Trigonal B2S3 from first principles

B2S3 was modelled from B2O3 (P3121) by replacing O by S.

We optimised the atoms and lattice with plane-wave r2SCAN in VASP, keeping the symmetry. We then ran the hybrid PBE0@PBE (GPAW) on the result. For comparison we relaxed it with PBEsol (VASP) and the machine-learned potential MACE-MPA-0+D3(BJ).

Computing times, on virtual CPUs of a shared Intel Xeon server
Method | k-points | One run
r2SCAN (VASP) | 5×5×2 | not given
r2SCAN (GPAW) | 5×5×2 | 12 min on 8 CPUs
PBEsol (VASP) | 5×5×2 | not given
r2SCAN+rVV10 (VASP) | 5×5×2 | not given
PBE0@PBE (GPAW) | 3×3×1 | 54 s on 4 CPUs
MACE-MPA-0+D3(BJ) | n/a | under 1 s on 1 CPU
One run is the wall time to compute the 15-atom cell from scratch, at fixed geometry with those k-points, plus any analysis of its bands, orbitals and charges, which differs between methods.

The PBE0@PBE k-mesh misses a band edge, which was reached by a step of 0.10 eV along the r2SCAN bands. The formation energy's elemental references include the S8 molecule.

data_B2S3
_symmetry_space_group_name_H-M 'P3121'
_symmetry_Int_Tables_number 152
_cell_length_a 5.467
_cell_length_b 5.467
_cell_length_c 10.556
_cell_angle_alpha 90
_cell_angle_beta 90
_cell_angle_gamma 120
loop_
_atom_site_label
_atom_site_fract_x
_atom_site_fract_y
_atom_site_fract_z
B1 0.4015 0.1724 0.1082
S1 0.1819 0.5433 0.4567
S2 0.1201 0.1201 0

B has 3 S at 1.80 to 1.84 Å.

At 0 K, PBEsol finds no imaginary vibration at the zone centre.

Property | r2SCAN | PBE0@PBE | PBEsol | MACE-MPA-0+D3(BJ)
Band gap (eV) | 2.51 | 3.79 | 1.97 | n/a
Formation energy (eV/atom) | −0.391 | n/a | −0.299 | −0.363
Volume per atom (Å³) | 18.22 | n/a | 17.45 | 17.83
Mean static permittivity | n/a | n/a | 8.8 | n/a
Bulk modulus (GPa) | n/a | n/a | 30 | 30
Harmonic-mean electron mass (m_e) | 1.646 | n/a | 1.446 | n/a

In r2SCAN the valence edge is mainly S p; the conduction edge is mainly B p.